Crystal record: Ca2TiMoO6 (Fm-3m)

Ca2TiMoO6 was built from Sr2TiMoO6 (I4/m; itself made from SrMoO3 by substitution) by replacing Sr by Ba, then replacing Ba by Ca.

How was it computed?
Structure relaxed by PBE in the program GPAW. Relaxed separately: the machine-learned potential SevenNet-l3i5.

Computing times, on virtual CPUs of a shared server
Method | k-points | One run
PBE (GPAW) | 7×7×7 | 3 min on 2 CPUs
r2SCAN (VASP) | 7×7×7 | not given
SevenNet-l3i5 | n/a | 1 s on 1 CPU
One run is the wall time to compute the 10-atom cell from scratch, at fixed geometry with those k-points, plus any analysis of its bands, orbitals and charges, which differs between methods.

A machine-learned potential finds that this structure, once disturbed, distorts and gains at least 101 meV per atom. The density of states is a broadened average over interpolated bands, and can be 20% or more from the value at the Fermi level itself.

Where are the atoms?
The crystal is cubic (Fm-3m). Its primitive cell in JSON:
{"lattice_angstrom": [[-2.772, 3.9202, -2.772], [2.772, 3.9202, 2.772], [2.772, -3.9202, -2.772]], "species": ["O", "O", "O", "O", "O", "O", "Ti", "Ca", "Ca", "Mo"], "fractional": [[0.2502, 0.2502, 0.5004], [0.2502, 0.7498, 0.0], [0.7498, 0.2502, 0.0], [0.7498, 0.7498, 0.4996], [0.2502, 0.2502, 0.0], [0.7498, 0.7498, 0.0], [0.5, 0.5, 0.0], [0.25, 0.75, 0.5], [0.75, 0.25, 0.5], [0.0, 0.0, 0.0]]}

What is known of its stability?
At 0 K, SevenNet-l3i5 finds it unstable, with imaginary vibration at the zone centre (down to 216i cm⁻¹).

What does the calculation predict?
Formation energy (eV/atom): PBE gives −2.677
Volume per atom (Å³): PBE gives 12.05, SevenNet-l3i5 gives 12.42
Bulk modulus (GPa): SevenNet-l3i5 gives 174
Density of states at E_F (states/eV per atom): PBE gives 0.34

It has no band gap in PBE, and the states at the Fermi level are mainly Mo d.